Relaxed structures: NiPt

The amount of As in NiPt was varied, by putting it in place of one Ni atom in cells of 32, 16 and 8 atoms. In each cell the atoms and the lattice relaxed.

NiPt (P4/mmm), spin-polarized, relaxed in rev-vdW-DF2 (VASP):
{"group": "P4/mmm", "cell": {"a": 2.707, "c": 3.591}, "sites": [["Ni", "1a", 0, 0, 0], ["Pt", "1d", 0.5, 0.5, 0.5]]}

NiPt (P4/mmm), spin-polarized, relaxed in SCAN+rVV10 (VASP):
{"group": "P4/mmm", "cell": {"a": 2.667, "c": 3.565}, "sites": [["Ni", "1a", 0, 0, 0], ["Pt", "1d", 0.5, 0.5, 0.5]]}

As substituting for Ni in NiPt (P4/mmm), 6.25% As, spin-polarized, relaxed in PBEsol (our DFT code):
{"group": "I4/mmm", "cell": {"a": 7.638, "c": 14.228}, "sites": [["As", "2a", 0, 0, 0], ["Ni", "2b", 0, 0, 0.5], ["Ni", "4c", 0, 0.5, 0], ["Ni", "4d", 0, 0.5, 0.25], ["Ni", "4e", 0, 0, 0.249], ["Ni", "8f", 0.25, 0.25, 0.25], ["Ni", "8h", 0.2428, 0.2428, 0.5], ["Pt", "16n", 0, 0.2492, 0.374], ["Pt", "16n", 0, 0.2521, 0.1247]]}

As substituting for Ni in NiPt (P4/mmm), 6.25% As, spin-polarized, relaxed in r2SCAN (our DFT code) (doubtful):
{"group": "I4/mmm", "cell": {"a": 7.715, "c": 14.249}, "sites": [["As", "2a", 0, 0, 0], ["Ni", "2b", 0, 0, 0.5], ["Ni", "4c", 0, 0.5, 0], ["Ni", "4d", 0, 0.5, 0.25], ["Ni", "4e", 0, 0, 0.2493], ["Ni", "8f", 0.25, 0.25, 0.25], ["Ni", "8h", 0.2422, 0.2422, 0.5], ["Pt", "16n", 0, 0.2494, 0.3741], ["Pt", "16n", 0, 0.2521, 0.1252]]}

As substituting for Ni in NiPt (P4/mmm), 12.5% As, spin-polarized, relaxed in PBEsol (our DFT code):
{"group": "I4/mmm", "cell": {"a": 7.692, "c": 7.076}, "sites": [["As", "2a", 0, 0, 0], ["Ni", "2b", 0, 0, 0.5], ["Ni", "4c", 0, 0.5, 0], ["Ni", "8h", 0.2406, 0.2406, 0.5], ["Pt", "16n", 0, 0.2513, 0.2457]]}

As substituting for Ni in NiPt (P4/mmm), 12.5% As, spin-polarized, relaxed in r2SCAN (our DFT code) (doubtful):
{"group": "I4/mmm", "cell": {"a": 7.757, "c": 7.125}, "sites": [["As", "2a", 0, 0, 0], ["Ni", "2b", 0, 0, 0.5], ["Ni", "4c", 0, 0.5, 0], ["Ni", "8h", 0.2431, 0.2431, 0.5], ["Pt", "16n", 0, 0.2515, 0.2496]]}

As substituting for Ni in NiPt (P4/mmm), 25% As, spin-polarized, relaxed in PBEsol (our DFT code):
{"group": "I4/mmm", "cell": {"a": 5.44, "c": 7.244}, "sites": [["As", "2a", 0, 0, 0], ["Ni", "2b", 0, 0, 0.5], ["Ni", "4c", 0, 0.5, 0], ["Pt", "8f", 0.25, 0.25, 0.25]]}

As substituting for Ni in NiPt (P4/mmm), 25% As, spin-polarized, relaxed in rev-vdW-DF2 (VASP):
{"group": "I4/mmm", "cell": {"a": 5.494, "c": 7.299}, "sites": [["As", "2a", 0, 0, 0], ["Ni", "2b", 0, 0, 0.5], ["Ni", "4c", 0, 0.5, 0], ["Pt", "8f", 0.25, 0.25, 0.25]]}

As substituting for Ni in NiPt (P4/mmm), 25% As, spin-polarized, relaxed in r2SCAN (our DFT code) (doubtful):
{"group": "I4/mmm", "cell": {"a": 5.483, "c": 7.282}, "sites": [["As", "2a", 0, 0, 0], ["Ni", "2b", 0, 0, 0.5], ["Ni", "4c", 0, 0.5, 0], ["Pt", "8f", 0.25, 0.25, 0.25]]}

As substituting for Ni in NiPt (P4/mmm), 25% As, spin-polarized, relaxed in SCAN+rVV10 (VASP) (doubtful):
{"group": "I4/mmm", "cell": {"a": 5.402, "c": 7.235}, "sites": [["As", "2a", 0, 0, 0], ["Ni", "2b", 0, 0, 0.5], ["Ni", "4c", 0, 0.5, 0], ["Pt", "8f", 0.25, 0.25, 0.25]]}
